Relaxed structures: FePt3

In FePt3, one Fe atom in 8 was replaced by Sn, Sb or Au. All runs used one cell of 32 atoms, in which the atoms and the lattice relaxed.

Sn substituting for Fe in FePt3 (P4/mmm), 1 in 8, spin-polarized, relaxed in r2SCAN:
{"group": "I4/mmm", "cell": {"a": 7.829, "c": 15.518}, "sites": [["Fe", "2b", 0, 0, 0.5], ["Fe", "4c", 0, 0.5, 0], ["Fe", "4d", 0, 0.5, 0.25], ["Fe", "4e", 0, 0, 0.2503], ["Pt", "8f", 0.25, 0.25, 0.25], ["Pt", "8h", 0.2453, 0.2453, 0.5], ["Pt", "16n", 0, 0.249, 0.3739], ["Pt", "16n", 0, 0.2544, 0.1272], ["Sn", "2a", 0, 0, 0]]}

Sn substituting for Fe in FePt3 (P4/mmm), 1 in 8, spin-polarized, relaxed in PBEsol:
{"group": "I4/mmm", "cell": {"a": 7.773, "c": 15.408}, "sites": [["Fe", "2b", 0, 0, 0.5], ["Fe", "4c", 0, 0.5, 0], ["Fe", "4d", 0, 0.5, 0.25], ["Fe", "4e", 0, 0, 0.2502], ["Pt", "8f", 0.25, 0.25, 0.25], ["Pt", "8h", 0.2448, 0.2448, 0.5], ["Pt", "16n", 0, 0.2491, 0.3739], ["Pt", "16n", 0, 0.2545, 0.1272], ["Sn", "2a", 0, 0, 0]]}

Sb substituting for Fe in FePt3 (P4/mmm), 1 in 8, spin-polarized, relaxed in r2SCAN:
{"group": "I4/mmm", "cell": {"a": 7.831, "c": 15.543}, "sites": [["Fe", "2b", 0, 0, 0.5], ["Fe", "4c", 0, 0.5, 0], ["Fe", "4d", 0, 0.5, 0.25], ["Fe", "4e", 0, 0, 0.2509], ["Pt", "8f", 0.25, 0.25, 0.25], ["Pt", "8h", 0.245, 0.245, 0.5], ["Pt", "16n", 0, 0.249, 0.3739], ["Pt", "16n", 0, 0.2545, 0.1274], ["Sb", "2a", 0, 0, 0]]}

Sb substituting for Fe in FePt3 (P4/mmm), 1 in 8, spin-polarized, relaxed in PBEsol:
{"group": "I4/mmm", "cell": {"a": 7.777, "c": 15.423}, "sites": [["Fe", "2b", 0, 0, 0.5], ["Fe", "4c", 0, 0.5, 0], ["Fe", "4d", 0, 0.5, 0.25], ["Fe", "4e", 0, 0, 0.2504], ["Pt", "8f", 0.25, 0.25, 0.25], ["Pt", "8h", 0.2443, 0.2443, 0.5], ["Pt", "16n", 0, 0.249, 0.3739], ["Pt", "16n", 0, 0.2547, 0.1273], ["Sb", "2a", 0, 0, 0]]}

Au substituting for Fe in FePt3 (P4/mmm), 1 in 8, spin-polarized, relaxed in r2SCAN:
{"group": "I4/mmm", "cell": {"a": 7.826, "c": 15.467}, "sites": [["Au", "2a", 0, 0, 0], ["Fe", "2b", 0, 0, 0.5], ["Fe", "4c", 0, 0.5, 0], ["Fe", "4d", 0, 0.5, 0.25], ["Fe", "4e", 0, 0, 0.2482], ["Pt", "8f", 0.25, 0.25, 0.25], ["Pt", "8h", 0.2444, 0.2444, 0.5], ["Pt", "16n", 0, 0.2484, 0.3738], ["Pt", "16n", 0, 0.2553, 0.1273]]}

Au substituting for Fe in FePt3 (P4/mmm), 1 in 8, spin-polarized, relaxed in PBEsol:
{"group": "I4/mmm", "cell": {"a": 7.756, "c": 15.388}, "sites": [["Au", "2a", 0, 0, 0], ["Fe", "2b", 0, 0, 0.5], ["Fe", "4c", 0, 0.5, 0], ["Fe", "4d", 0, 0.5, 0.25], ["Fe", "4e", 0, 0, 0.2486], ["Pt", "8f", 0.25, 0.25, 0.25], ["Pt", "8h", 0.2449, 0.2449, 0.5], ["Pt", "16n", 0, 0.2486, 0.3741], ["Pt", "16n", 0, 0.2551, 0.1273]]}
